Relaxed structures: TiTe

In TiTe, every Ti atom was replaced by Ge, Sn or Pb. Each began in the structure of TiTe, and the atoms and the lattice relaxed within its symmetry.

TiTe (Pnma), relaxed in OFR2 (VASP):
{"group": "Pnma", "cell": {"a": 6.766, "b": 3.731, "c": 6.657}, "sites": [["Te", "4c", 0.2061, 0.25, 0.5814], ["Ti", "4c", 0.0075, 0.25, 0.1825]]}

GeTe (Pnma), relaxed in PBEsol (our DFT code):
{"group": "Pnma", "cell": {"a": 7.263, "b": 4.092, "c": 7.112}, "sites": [["Ge", "4c", 0.0094, 0.25, 0.2398], ["Te", "4c", 0.2412, 0.75, 0.0823]]}

GeTe (Pnma), relaxed in LDA (CP2K):
{"group": "Pnma", "cell": {"a": 7.27, "b": 4.075, "c": 7.116}, "sites": [["Ge", "4c", 0.0127, 0.25, 0.2366], ["Te", "4c", 0.2409, 0.75, 0.0812]]}

SnTe (Pnma), relaxed in PBEsol (our DFT code):
{"group": "Pnma", "cell": {"a": 8.474, "b": 4.406, "c": 6.454}, "sites": [["Sn", "4c", 0.0896, 0.25, 0.1848], ["Te", "4c", 0.1663, 0.25, 0.6319]]}

SnTe (Pnma), relaxed in HSE06 (our DFT code):
{"group": "Pnma", "cell": {"a": 8.845, "b": 4.412, "c": 6.564}, "sites": [["Sn", "4c", 0.1081, 0.25, 0.1793], ["Te", "4c", 0.1658, 0.25, 0.6241]]}

SnTe (Pnma), relaxed in LDA (CP2K):
{"group": "Pnma", "cell": {"a": 8.543, "b": 4.367, "c": 6.441}, "sites": [["Sn", "4c", 0.0983, 0.25, 0.1818], ["Te", "4c", 0.1648, 0.25, 0.6303]]}

PbTe (started in P63/mmc), relaxed in OFR2 (VASP):
{"group": "Cmcm", "cell": {"a": 4.48, "b": 7.754, "c": 7.862}, "sites": [["Pb", "4a", 0, 0, 0], ["Te", "4c", 0, 0.3334, 0.75]]}

PbTe (Pnma), held on the lattice of TiTe, relaxed in PBEsol (our DFT code):
{"group": "Pnma", "cell": {"a": 6.728, "b": 3.678, "c": 6.659}, "sites": [["Pb", "4c", 0.0396, 0.25, 0.1661], ["Te", "4c", 0.1623, 0.25, 0.5806]]}

PbTe (Pnma), held on the lattice of TiTe, relaxed in r2SCAN (our DFT code):
{"group": "Pnma", "cell": {"a": 6.798, "b": 3.779, "c": 6.717}, "sites": [["Pb", "4c", 0.0412, 0.25, 0.1691], ["Te", "4c", 0.1649, 0.25, 0.584]]}

PbTe (Pnma), held on the lattice of TiTe, relaxed in HSE06 (our DFT code):
{"group": "Pnma", "cell": {"a": 6.693, "b": 3.819, "c": 6.619}, "sites": [["Pb", "4c", 0.0527, 0.25, 0.162], ["Te", "4c", 0.1546, 0.25, 0.5908]]}

PbTe (Pnma), held on the lattice of TiTe, relaxed in LDA (CP2K):
{"group": "Pnma", "cell": {"a": 6.673, "b": 3.687, "c": 6.629}, "sites": [["Pb", "4c", 0.0441, 0.25, 0.164], ["Te", "4c", 0.1611, 0.25, 0.5858]]}
